Relaxed structures from a DFT study of Rh on Si's site in Si2ON2 (Cmc21)

They can include metastable forms and reference structures, such as a clean host or a free molecule. Learned potentials proposed many of the starting structures, and made any amorphous part.

A periodic cell (N32O16RhSi31, charge +2, atomic moments summing to 0.8 μB), relaxed in r2SCAN:
80
Lattice="8.8846 -5.5009 0 -8.8846 -5.5009 0 0 -5.5009 -9.712" pbc="T T T"
Rh 1.452 -15.557 -9.697
O -4.47 -12.516 -9.497
O 4.5 -12.54 -9.523
O 0.005 -9.861 -9.452
O -0.257 -15.016 -9.431
N -6.942 -11.736 -8.956
N -1.943 -11.693 -8.956
N 1.964 -11.695 -8.961
N 6.956 -11.675 -8.965
N -2.485 -8.939 -8.956
N 2.499 -8.94 -8.962
N 6.22 -8.922 -8.954
N -6.187 -8.897 -8.926
Si -1.558 -11.84 -7.284
Si 1.572 -11.848 -7.285
Si -2.815 -9.084 -7.275
Si 2.85 -9.094 -7.274
Si 5.966 -9.061 -7.252
Si -1.593 -6.308 -7.283
Si -5.934 -9.094 -7.201
Si 1.552 -6.34 -7.24
O 0.011 -12.212 -7.064
O -0.015 -6.63 -7.055
O -4.383 -9.446 -6.988
O 4.407 -9.41 -6.979
N -2.512 -13.056 -6.527
N 2.528 -13.072 -6.532
N -6.93 -10.321 -6.546
N -1.881 -10.317 -6.533
N 1.915 -10.331 -6.537
N 6.923 -10.301 -6.541
N -2.496 -7.559 -6.537
N 2.488 -7.575 -6.533
Si -1.554 -10.166 -4.853
Si 1.566 -10.174 -4.863
Si -5.989 -7.429 -4.856
Si -2.859 -7.415 -4.863
Si 2.887 -7.413 -4.864
Si 6.024 -7.412 -4.852
Si -1.578 -4.667 -4.867
Si 1.561 -4.675 -4.861
O 0.013 -9.84 -4.561
O -4.432 -7.097 -4.597
O 4.449 -7.089 -4.599
O -0.002 -4.344 -4.64
N -1.929 -11.677 -4.101
N 1.947 -11.694 -4.115
N -6.388 -8.942 -4.119
N -2.492 -8.927 -4.115
N 2.521 -8.939 -4.123
N 6.398 -8.925 -4.105
N -1.941 -6.174 -4.11
N 1.94 -6.189 -4.112
Si -2.895 -9.061 -2.456
Si 2.949 -9.042 -2.479
Si -7.318 -6.408 -2.47
Si 2.864 -3.623 -2.454
Si -1.578 -6.339 -2.439
Si 1.544 -6.346 -2.445
Si 7.301 -6.309 -2.432
Si -2.815 -3.581 -2.434
O -4.456 -9.414 -2.196
O 4.485 -9.375 -2.165
O -0.011 -6.697 -2.191
O 0.004 -12.045 -2.132
N 2.072 -10.381 -1.737
N -2.01 -10.318 -1.678
N -6.412 -7.615 -1.692
N -2.523 -7.564 -1.68
N 2.472 -7.602 -1.67
N 6.444 -7.582 -1.674
N 1.941 -4.851 -1.68
N -1.923 -4.83 -1.674
Si -2.899 -7.386 -0.013
Si 2.944 -7.35 -0.038
Si -1.565 -4.687 0
Si 1.561 -4.688 -0.011
Si 7.103 -4.654 -0.007
Si 2.899 -1.97 -0.047
Si -2.819 -1.94 -0.011

A periodic cell (N32O16RhSi31, charge -5), relaxed in r2SCAN:
80
Lattice="8.8846 -5.5009 0 -8.8846 -5.5009 0 0 -5.5009 -9.712" pbc="T T T"
Rh 0.835 -15.521 -9.7
Si 2.902 -12.976 -9.704
Si 1.573 -10.199 -9.706
Si 2.842 -7.407 -9.695
O -4.43 -12.638 -9.592
O 4.451 -12.415 -9.592
O -0.022 -9.869 -9.491
N -2.562 -14.472 -8.991
N -1.969 -11.694 -8.978
N 1.926 -11.709 -8.968
N 6.948 -11.692 -9.017
N 2.524 -8.994 -8.975
N -2.548 -8.924 -8.984
N -6.081 -8.913 -8.942
N 2.026 -6.285 -8.876
O 8.469 -10.11 -8.014
Si -1.279 -6.012 -7.443
Si 1.583 -11.864 -7.296
Si -1.58 -11.833 -7.311
Si -5.928 -9.093 -7.332
Si 2.849 -9.072 -7.29
Si 6.006 -9.107 -7.326
Si -2.814 -8.982 -7.275
Si 1.618 -6.309 -7.308
O -0.006 -12.143 -7.05
O 4.418 -9.36 -7.042
O -4.355 -9.338 -6.874
O 0.089 -6.744 -6.842
N -2.499 -13.076 -6.552
N -1.909 -10.307 -6.575
N -2.372 -7.503 -6.578
N 2.479 -13.094 -6.52
N -6.804 -10.34 -6.491
N 1.95 -10.343 -6.533
N 2.514 -7.591 -6.504
N 6.702 -10.373 -6.418
Si -2.829 -7.404 -4.955
Si -1.567 -10.166 -4.892
Si -6.018 -7.432 -4.869
Si 2.872 -7.434 -4.866
Si 6.02 -7.429 -4.882
Si -1.621 -4.69 -4.86
Si 1.583 -4.682 -4.888
Si 1.601 -10.192 -4.838
O -4.426 -7.125 -4.665
O -0.018 -4.385 -4.685
O 0.012 -9.864 -4.648
O 4.452 -7.094 -4.617
N -1.968 -11.675 -4.159
N 1.954 -11.709 -4.118
N -6.432 -8.925 -4.093
N -2.484 -8.916 -4.148
N 2.526 -8.929 -4.127
N 6.395 -8.919 -4.086
N -1.963 -6.184 -4.076
N 1.961 -6.179 -4.097
Si -2.868 -9.101 -2.466
Si 7.273 -6.322 -2.454
O -0.06 -12.295 -2.391
Si 2.795 -9.099 -2.407
Si -7.39 -6.276 -2.397
Si -1.578 -6.339 -2.426
Si 1.603 -6.327 -2.426
Si -2.91 -3.576 -2.425
Si 2.824 -3.529 -2.423
O -4.475 -9.319 -2.256
O 4.409 -9.428 -2.222
O 0.01 -6.584 -2.214
N 1.774 -10.253 -1.858
N -2.053 -10.367 -1.742
N -6.455 -7.555 -1.665
N -2.474 -7.592 -1.702
N 6.362 -7.586 -1.698
N 2.546 -7.535 -1.704
N -1.977 -4.827 -1.675
N 1.941 -4.809 -1.674
Si -1.286 -10.117 -0.007
Si -2.863 -7.49 -0.026
Si -1.618 -4.667 -0.001
Si -2.882 -1.855 -0.012

A periodic cell (N32O16RhSi31, charge -4, atomic moments summing to 0.8 μB), relaxed in r2SCAN:
80
Lattice="8.8846 -5.5009 0 -8.8846 -5.5009 0 0 -5.5009 -9.712" pbc="T T T"
Si 2.921 -12.958 -9.71
Si -1.623 -10.175 -9.709
Si 7.569 -10.199 -9.655
Si 2.797 -7.397 -9.708
O 4.463 -12.406 -9.596
O -4.471 -12.629 -9.518
O -0.03 -9.876 -9.488
N -2.515 -14.466 -8.992
N -1.981 -11.697 -8.971
N 1.927 -11.706 -8.982
N 6.962 -11.738 -8.999
N 2.51 -8.981 -8.991
N -6.089 -8.904 -8.953
N -2.56 -8.938 -8.98
N 1.844 -6.309 -8.936
O 8.462 -10.137 -8.045
Si -1.316 -6.069 -7.395
Si 1.589 -11.853 -7.305
Si -1.577 -11.829 -7.305
Si -5.929 -9.08 -7.335
Si 2.857 -9.064 -7.312
Si 6.021 -9.099 -7.319
Si -2.818 -8.992 -7.269
Si 1.581 -6.305 -7.312
O 0 -12.139 -7.067
O 4.429 -9.355 -7.086
O -4.362 -9.336 -6.878
O 0.076 -6.733 -6.785
N -1.911 -10.307 -6.563
N -2.373 -7.507 -6.57
N -2.487 -13.075 -6.543
N 2.488 -13.083 -6.53
N -6.818 -10.332 -6.517
N 1.958 -10.33 -6.549
N 2.532 -7.568 -6.541
N 6.712 -10.371 -6.416
Si -1.559 -10.164 -4.882
Si 1.608 -10.183 -4.859
Si -6.004 -7.431 -4.879
Si -2.821 -7.407 -4.936
Si 2.877 -7.422 -4.887
Si 6.024 -7.422 -4.874
Si -1.613 -4.685 -4.852
Si 1.585 -4.676 -4.9
O -4.416 -7.127 -4.661
O -0.012 -4.373 -4.686
O 0.021 -9.866 -4.649
O 4.454 -7.086 -4.625
N -1.964 -11.669 -4.139
N 1.966 -11.701 -4.136
N -6.416 -8.926 -4.105
N -2.469 -8.916 -4.124
N 2.529 -8.92 -4.142
N 6.398 -8.915 -4.084
N -1.956 -6.182 -4.07
N 1.956 -6.178 -4.109
O -0.036 -12.278 -2.36
Si -2.857 -9.106 -2.442
Si 2.806 -9.093 -2.425
Si -7.363 -6.281 -2.435
Si -1.585 -6.339 -2.417
Si 1.592 -6.326 -2.437
Si 7.293 -6.323 -2.444
Si -2.903 -3.575 -2.427
Si 2.841 -3.54 -2.434
O -4.462 -9.356 -2.242
O 4.412 -9.415 -2.221
O 0.003 -6.615 -2.194
N 1.782 -10.255 -1.859
N -1.998 -10.355 -1.701
N -2.495 -7.585 -1.682
N 6.376 -7.585 -1.694
N -6.425 -7.547 -1.688
N 2.524 -7.542 -1.7
N -1.979 -4.827 -1.671
N 1.93 -4.804 -1.687
Rh 0.866 -9.988 -0.003
Si -2.898 -7.479 -0.008
Si 1.562 -4.693 -0.006
Si -2.881 -1.884 -0.015

A periodic cell (N32O16RhSi31, charge -1), relaxed in r2SCAN:
80
Lattice="8.8846 -5.5009 0 -8.8846 -5.5009 0 0 -5.5009 -9.712" pbc="T T T"
Si -2.978 -12.843 -9.687
Si -1.539 -10.147 -9.685
Si -2.861 -7.396 -9.693
O 4.43 -12.649 -9.555
O -4.538 -12.448 -9.514
Si 7.191 -10.054 -9.54
O 0.049 -9.88 -9.466
N 2.518 -14.496 -8.993
N 1.944 -11.756 -9.003
N 2.572 -9.002 -9.005
N 1.762 -6.353 -9.016
N -1.981 -11.646 -8.935
N 6.835 -11.624 -8.897
N -2.439 -8.892 -8.927
N 6.105 -8.868 -8.924
O -0.327 -15.076 -8.829
Si -6.024 -9.161 -7.353
Si 1.578 -11.894 -7.329
Si -1.569 -11.803 -7.27
Si -2.865 -9.06 -7.265
Si 2.837 -9.101 -7.309
Si 1.492 -6.356 -7.341
Si 5.934 -9.015 -7.222
Si -1.631 -6.277 -7.245
O -0.005 -12.157 -7.056
O -4.43 -9.433 -7.066
O -0.074 -6.622 -6.97
O 4.387 -9.357 -6.902
N 2.504 -13.141 -6.582
N -6.921 -10.39 -6.563
N 1.942 -10.376 -6.583
N 2.426 -7.602 -6.57
N -2.497 -13.016 -6.49
N -1.92 -10.287 -6.497
N 6.853 -10.278 -6.486
N -2.53 -7.548 -6.496
Si 1.62 -10.235 -4.897
Si -6.012 -7.517 -4.917
Si 2.886 -7.466 -4.917
Si 1.588 -4.752 -4.902
Si -1.522 -10.123 -4.83
Si -2.871 -7.397 -4.824
Si 6.047 -7.348 -4.813
Si -1.569 -4.634 -4.849
O 0.062 -9.839 -4.612
O -4.458 -7.154 -4.595
O 4.451 -7.071 -4.641
O 0.023 -4.391 -4.644
N 1.907 -11.797 -4.211
N -6.345 -9.033 -4.15
N 2.606 -9.004 -4.188
N 6.505 -8.838 -4.073
N 1.926 -6.264 -4.136
N -1.995 -6.121 -4.071
N -1.925 -11.603 -4.026
N -2.415 -8.875 -4.049
Si 2.998 -9.132 -2.506
Si -7.179 -6.384 -2.507
Si 1.561 -6.412 -2.466
Si 2.906 -3.679 -2.474
Si -2.831 -9.039 -2.381
Si -1.591 -6.293 -2.408
Si 7.402 -6.221 -2.351
Si -2.732 -3.48 -2.408
O -4.392 -9.471 -2.221
O 4.584 -9.205 -2.218
O -0.026 -6.681 -2.21
O 0.105 -11.985 -2.131
N 2.348 -10.506 -1.856
N -6.396 -7.701 -1.731
N 2.443 -7.676 -1.723
N 1.98 -4.913 -1.708
N -1.886 -4.771 -1.651
N -1.859 -10.217 -1.567
N -2.548 -7.505 -1.64
N 6.529 -7.499 -1.618
Rh 1.219 -10.178 -0.224
Si 2.853 -7.524 -0.053
Si 2.817 -1.948 -0.057
Si 1.618 -4.736 -0.031

A periodic cell (N64O32RhSi63, charge +1), relaxed in r2SCAN:
160
Lattice="-8.8846 0 9.712 8.8846 0 9.712 -8.8846 11.0019 0" pbc="T T T"
N -6.376 7.563 0.752
Si -1.578 4.671 2.424
Si -6.012 7.42 2.432
Si -7.322 10.161 2.449
Si -2.939 1.939 2.459
O -4.442 7.102 2.678
O -8.903 9.881 2.67
N -1.972 0.702 3.172
N 1.954 0.677 3.171
N -2.522 3.446 3.182
N -6.946 6.188 3.185
N -6.394 8.928 3.19
Si -1.582 0.838 4.845
Si -6.018 3.587 4.845
Si -1.573 6.339 4.848
Si 1.564 0.825 4.855
Si -2.876 3.594 4.859
Si -7.317 6.331 4.859
Si -11.757 9.086 4.858
Si -6.013 9.076 4.864
O -0.005 1.155 5.072
O -4.45 3.915 5.111
O -8.886 6.661 5.109
O -4.444 9.414 5.105
N -6.371 2.064 5.595
N -2.489 2.085 5.608
N 2.489 2.067 5.603
N -6.953 4.814 5.611
N -1.946 4.832 5.605
N -6.382 7.566 5.613
N -2.504 7.574 5.607
N -10.831 10.332 5.605
N -6.948 10.318 5.605
Si -5.961 1.946 7.251
Si -2.83 1.936 7.284
Si 2.843 1.918 7.281
Si -7.336 4.669 7.279
Si -1.568 4.69 7.276
Si 1.565 4.668 7.275
Si -11.747 7.426 7.285
Si -6.018 7.416 7.287
Si -2.874 7.423 7.278
Si -10.456 10.176 7.278
Si -7.319 10.168 7.281
Si -1.592 10.184 7.292
O -4.407 1.635 7.535
O 4.416 1.602 7.516
O -8.9 4.325 7.537
O -0.003 4.356 7.519
O -4.445 7.094 7.533
O -8.888 9.836 7.52
N -6.822 0.62 7.968
N -1.926 0.685 8.038
N 1.926 0.676 8.038
N -6.405 3.415 8.043
N -2.466 3.439 8.041
N 2.471 3.423 8.035
N -10.822 6.185 8.041
N -6.95 6.171 8.04
N -1.942 6.192 8.038
N 1.947 6.17 8.035
N -11.385 8.939 8.035
N -6.391 8.928 8.034
N -2.5 8.932 8.04
Si -1.568 0.829 9.715
Si 1.569 0.826 9.715
Si 7.096 0.853 9.72
Rh -7.47 0.951 9.724
Si -5.954 3.643 9.684
Si -2.825 3.591 9.71
Si 2.831 3.588 9.709
Si 5.943 3.619 9.706
Si -10.468 6.329 9.716
Si -7.324 6.328 9.712
Si -1.566 6.343 9.709
Si 1.56 6.33 9.704
Si -14.879 9.046 9.675
Si -11.753 9.087 9.707
Si -6.024 9.075 9.708
Si -2.885 9.066 9.709
O -4.396 3.972 9.925
O 4.385 3.994 9.937
O 0 6.702 9.944
O -13.332 9.429 9.934
O 0 1.158 9.97
O -8.893 6.638 9.972
O -4.452 9.403 9.953
O -9.171 1.483 10.066
N -6.204 2.103 10.49
N -2.497 2.075 10.472
N 2.5 2.07 10.469
N 6.178 2.078 10.468
N -10.848 4.814 10.464
N -6.936 4.809 10.461
N -1.907 4.829 10.468
N 1.892 4.819 10.464
N -11.392 7.577 10.465
N -6.39 7.563 10.462
N -2.504 7.571 10.469
N -15.857 10.244 10.46
N -10.832 10.324 10.469
N -6.945 10.317 10.466
N -1.967 10.328 10.462
Si -7.315 4.661 12.135
Si -1.569 4.69 12.148
Si 1.555 4.682 12.143
Si -11.754 7.429 12.141
Si -6.017 7.414 12.134
Si -2.876 7.429 12.143
Si -10.45 10.171 12.141
Si -7.321 10.165 12.137
Si -1.598 10.191 12.142
Si -5.951 1.907 12.203
Si -2.832 1.928 12.153
Si 2.835 1.924 12.15
O -4.395 1.571 12.449
O -8.888 4.328 12.369
O -0.007 4.353 12.418
O -4.446 7.09 12.382
O -8.886 9.815 12.381
O 4.393 1.592 12.466
N -1.901 0.688 12.898
N 1.904 0.68 12.894
N -6.374 3.426 12.893
N -2.498 3.447 12.893
N 2.484 3.442 12.891
N -10.82 6.187 12.886
N -6.948 6.171 12.884
N -1.943 6.197 12.899
N -11.393 8.943 12.893
N -6.381 8.928 12.885
N -2.51 8.944 12.893
Si -1.563 0.833 14.578
Si 1.564 0.823 14.571
Si -6.015 3.581 14.574
Si -2.871 3.589 14.565
Si -7.318 6.324 14.556
Si -1.573 6.337 14.573
Si -11.757 9.085 14.568
Si -6.006 9.064 14.554
O -4.445 3.905 14.818
O -8.885 6.662 14.811
O -4.445 9.41 14.819
O 0.004 1.161 14.859
N -2.503 2.075 15.317
N -6.95 4.815 15.314
N -1.949 4.826 15.326
N -6.373 7.552 15.306
N -2.497 7.579 15.325
N -10.825 10.323 15.329
N -6.957 10.297 15.309
Si -2.906 1.943 16.978
Si -1.586 4.673 16.999
Si -6.002 7.386 16.974
Si -7.313 10.113 16.973
O -4.433 7.084 17.238
O -8.89 9.924 17.289
N -6.395 8.889 17.73
N -2.01 0.686 17.753
N -2.537 3.443 17.752

A periodic cell (N64O32RhSi63, charge -3, atomic moments summing to 1.6 μB), relaxed in r2SCAN:
160
Lattice="-8.8846 0 9.712 8.8846 0 9.712 -8.8846 11.0019 0" pbc="T T T"
N -6.316 7.505 0.734
O -0.416 0.846 1.579
Si -10.242 10.397 2.328
Si -2.872 1.931 2.424
Si -1.569 4.68 2.421
Si -5.998 7.425 2.42
Si -7.316 10.156 2.428
O -4.427 7.067 2.689
O -8.838 9.745 2.902
N 2.008 0.643 3.218
N -2.493 3.452 3.186
N -6.939 6.184 3.175
N -6.341 8.912 3.201
N -2.132 0.659 3.287
Si 1.562 0.811 4.841
Si -6.006 3.586 4.838
Si -7.31 6.33 4.848
Si -11.715 9.12 4.784
Si -1.61 0.835 4.873
Si -2.863 3.593 4.855
Si -1.557 6.339 4.853
Si -6.015 9.074 4.859
O -0.017 1.143 5.082
O -4.435 3.949 5.073
O -8.882 6.649 5.1
O -4.442 9.396 5.145
N -6.338 2.076 5.562
N -2.492 2.105 5.642
N 2.476 2.058 5.627
N -6.942 4.82 5.6
N -1.935 4.834 5.613
N -6.386 7.561 5.616
N -2.488 7.574 5.606
N -10.843 10.337 5.648
N -6.95 10.308 5.626
Si -6.054 1.912 7.278
Si -2.895 1.942 7.299
Si 2.872 1.918 7.285
Si -7.306 4.667 7.28
Si -1.574 4.68 7.288
Si 1.574 4.675 7.281
Si -11.754 7.448 7.264
Si -6.021 7.417 7.285
Si -2.871 7.434 7.281
Si -10.474 10.19 7.301
Si -7.323 10.172 7.287
Si -1.574 10.195 7.306
O -4.458 1.619 7.529
O 4.446 1.614 7.526
O -8.891 4.372 7.506
O 0 4.35 7.529
O -4.446 7.088 7.517
O -8.897 9.871 7.561
N -7.042 0.707 7.829
N 1.941 0.679 8.046
N 2.489 3.428 8.037
N -6.372 3.45 8.018
N -10.834 6.204 8.033
N -6.955 6.187 8.033
N -1.938 6.192 8.034
N 1.95 6.181 8.028
N -6.406 8.925 8.039
N -2.533 8.941 8.02
N -1.962 0.699 8.056
N -2.496 3.447 8.05
N -11.385 8.941 8.052
Rh -7.979 0.865 9.629
Si -1.6 0.845 9.726
Si 1.556 0.825 9.713
Si -6.033 3.53 9.723
Si -11.765 3.57 9.712
Si -2.894 3.605 9.718
Si 2.86 3.578 9.709
Si -10.468 6.341 9.708
Si -7.319 6.317 9.71
Si -1.573 6.343 9.712
Si 1.585 6.327 9.706
Si -14.949 9.089 9.723
Si -11.783 9.089 9.718
Si -6.035 9.072 9.71
Si -2.886 9.085 9.704
Si 7.492 0.84 9.837
O 4.426 3.93 9.945
O -4.451 3.968 9.923
O -8.893 6.669 9.945
O 0.008 6.655 9.945
O -13.347 9.392 9.94
O -4.471 9.388 9.939
O -0.018 1.154 9.961
N -2.518 7.562 10.444
N -1.977 10.286 10.425
N -6.376 2.107 10.496
N -2.516 2.091 10.479
N 2.478 2.069 10.459
N 6.356 2.08 10.452
N -10.844 4.835 10.463
N -6.947 4.826 10.458
N -1.936 4.827 10.466
N 1.909 4.801 10.454
N -11.381 7.585 10.476
N -6.395 7.562 10.459
N -15.911 10.165 10.513
N -10.853 10.334 10.477
N -6.967 10.313 10.462
Si -6.041 1.903 12.101
Si 2.848 1.935 12.135
Si -7.297 4.651 12.129
Si -1.588 4.7 12.144
Si 1.556 4.684 12.132
Si -11.753 7.43 12.148
Si -5.989 7.415 12.125
Si -2.826 7.512 12.139
Si -10.473 10.191 12.149
Si -7.32 10.172 12.143
Si -2.893 1.942 12.155
O -4.446 1.626 12.435
O 4.418 1.671 12.36
O -8.882 4.383 12.382
O -0.015 4.364 12.387
O -4.411 7.141 12.375
O -8.899 9.851 12.379
N -1.942 0.703 12.899
N 1.934 0.684 12.883
N -6.408 3.418 12.92
N 2.478 3.448 12.88
N -2.502 3.454 12.905
N -10.811 6.198 12.893
N -6.909 6.17 12.887
N -1.941 6.212 12.887
N -11.398 8.947 12.903
N -6.387 8.922 12.868
N -2.423 9.003 12.851
Si -5.995 9.07 14.54
Si -1.565 0.842 14.579
Si 1.593 0.821 14.58
Si -6.028 3.557 14.57
Si -2.878 3.587 14.58
Si -7.289 6.321 14.555
Si -1.576 6.356 14.558
Si -11.755 9.095 14.584
O 0.012 1.163 14.791
O -4.454 3.894 14.829
O -8.865 6.655 14.798
O -4.423 9.398 14.766
N -2.488 2.085 15.335
N -6.942 4.813 15.325
N -1.962 4.846 15.32
N -6.36 7.556 15.304
N -2.483 7.605 15.31
N -10.839 10.34 15.325
N -6.957 10.276 15.261
Si -2.843 1.909 17.026
Si -1.583 4.688 16.993
Si -6.014 7.44 16.989
Si -7.333 10.18 16.966
O -4.437 7.1 17.219
O -8.903 9.752 17.153
N -2.51 3.453 17.746
N -6.392 8.933 17.735
N -1.934 0.685 17.775

A periodic cell (N64O32RhSi63, charge -2, atomic moments summing to 0.8 μB), relaxed in r2SCAN:
160
Lattice="-8.8846 0 9.712 8.8846 0 9.712 -8.8846 11.0019 0" pbc="T T T"
N -6.322 7.485 0.728
O -0.345 1.386 1.139
Si -2.942 1.928 2.45
Si -1.583 4.665 2.437
Si -6.026 7.417 2.414
Si -7.371 10.166 2.381
Si -10.473 10.202 2.459
O -4.452 7.103 2.715
O -8.928 9.872 2.81
N 1.974 0.638 3.176
N -2.071 0.666 3.237
N -2.514 3.436 3.194
N -6.953 6.168 3.17
N -6.426 8.909 3.173
Si 1.573 0.793 4.822
Si -6.013 3.561 4.834
Si -7.314 6.307 4.847
Si -6.035 9.059 4.832
Si -1.589 0.832 4.861
Si -2.869 3.591 4.867
Si -1.571 6.341 4.864
Si -11.761 9.083 4.867
Si -2.878 9.101 4.89
O -0.004 1.127 5.076
O -4.445 3.925 5.086
O -8.885 6.64 5.107
O -4.461 9.391 5.106
N -6.332 2.041 5.553
N 2.502 2.023 5.613
N -2.458 2.101 5.633
N -6.956 4.793 5.594
N -1.952 4.839 5.626
N -6.381 7.543 5.601
N -2.482 7.589 5.632
N -10.853 10.33 5.639
N -6.961 10.289 5.609
Si -5.979 1.889 7.252
Si -2.829 1.95 7.298
Si 2.886 1.882 7.279
Si -7.31 4.638 7.275
Si 1.578 4.638 7.271
Si -1.564 4.69 7.295
Si -11.754 7.423 7.3
Si -6.018 7.402 7.276
Si -2.861 7.445 7.304
Si -10.472 10.176 7.305
Si -7.325 10.151 7.277
Si -1.538 10.203 7.342
O 4.464 1.561 7.541
O -4.39 1.668 7.511
O -8.895 4.336 7.526
O 0.003 4.342 7.522
O -4.437 7.106 7.53
O -8.899 9.835 7.542
N -6.803 0.584 7.827
N 1.943 0.653 8.04
N -6.382 3.407 8.006
N 2.489 3.389 8.03
N 1.954 6.135 8.026
N -6.953 6.163 8.021
N -6.4 8.91 8.032
N -1.93 0.69 8.059
N -2.45 3.445 8.065
N -10.825 6.19 8.059
N -1.936 6.198 8.054
N -11.404 8.936 8.06
N -2.5 8.957 8.064
Rh -7.815 0.826 9.527
Si -1.589 0.836 9.737
Si 1.567 0.804 9.711
Si -6.011 3.523 9.705
Si -2.879 3.599 9.723
Si 2.832 3.566 9.707
Si 5.933 3.589 9.737
Si -10.475 6.328 9.736
Si -7.325 6.294 9.7
Si -1.567 6.338 9.731
Si 1.576 6.303 9.699
Si -14.962 9.056 9.696
Si -11.804 9.088 9.731
Si -6.03 9.053 9.705
Si -2.877 9.087 9.737
Si 7.327 0.889 9.895
O -4.436 3.982 9.894
O 4.374 4.013 9.941
O 0.008 6.667 9.95
O -0.005 1.135 9.973
O -8.897 6.644 9.963
O -13.373 9.401 9.953
O -4.462 9.38 9.957
N -6.953 4.798 10.444
N -6.394 7.539 10.445
N -16.005 10.124 10.442
N 2.501 2.045 10.462
N -6.324 2.088 10.466
N -2.506 2.086 10.491
N 6.126 2.052 10.458
N -10.864 4.815 10.483
N -1.937 4.827 10.489
N 1.861 4.773 10.45
N -11.4 7.578 10.489
N -2.501 7.568 10.482
N -10.867 10.329 10.488
N -6.961 10.291 10.459
N -1.982 10.312 10.507
Si -6.035 1.891 12.082
Si 2.826 1.912 12.149
Si -7.314 4.622 12.116
Si 1.539 4.665 12.134
Si -6.02 7.381 12.114
Si -7.326 10.146 12.135
Si -2.894 1.923 12.166
Si -1.592 4.673 12.165
Si -11.769 7.431 12.166
Si -2.875 7.427 12.154
Si -10.473 10.179 12.158
O -4.447 1.595 12.441
O -0.025 4.341 12.42
O -8.897 4.368 12.393
O -4.446 7.068 12.371
O -8.902 9.817 12.37
O 4.379 1.615 12.479
N -1.938 0.69 12.92
N 1.899 0.662 12.877
N -6.406 3.398 12.906
N -2.51 3.433 12.925
N 2.468 3.432 12.877
N -6.94 6.144 12.873
N -10.836 6.187 12.907
N -1.954 6.184 12.916
N -11.392 8.942 12.925
N -6.382 8.895 12.856
N -2.516 8.929 12.911
Si -7.306 6.283 14.545
Si -6.02 9.025 14.533
Si -1.563 0.836 14.599
Si 1.585 0.789 14.575
Si -6.025 3.531 14.558
Si -2.879 3.572 14.602
Si -1.577 6.331 14.587
O 0.014 1.147 14.828
O -4.455 3.875 14.839
O -8.875 6.639 14.804
O -4.456 9.374 14.812
N -6.992 10.228 15.233
N -6.951 4.777 15.312
N -1.965 4.829 15.349
N -6.359 7.507 15.292
N -2.484 7.581 15.344
N -2.471 2.079 15.371
N -10.857 10.35 15.376
Si -7.279 10.124 16.945
Si -1.584 4.674 17.022
Si -6.006 7.376 16.976
Si -2.836 1.913 17.056
O -4.431 7.047 17.225
O -8.867 9.79 17.186
N -6.388 8.861 17.718
N -1.855 0.722 17.845
N -2.528 3.45 17.782
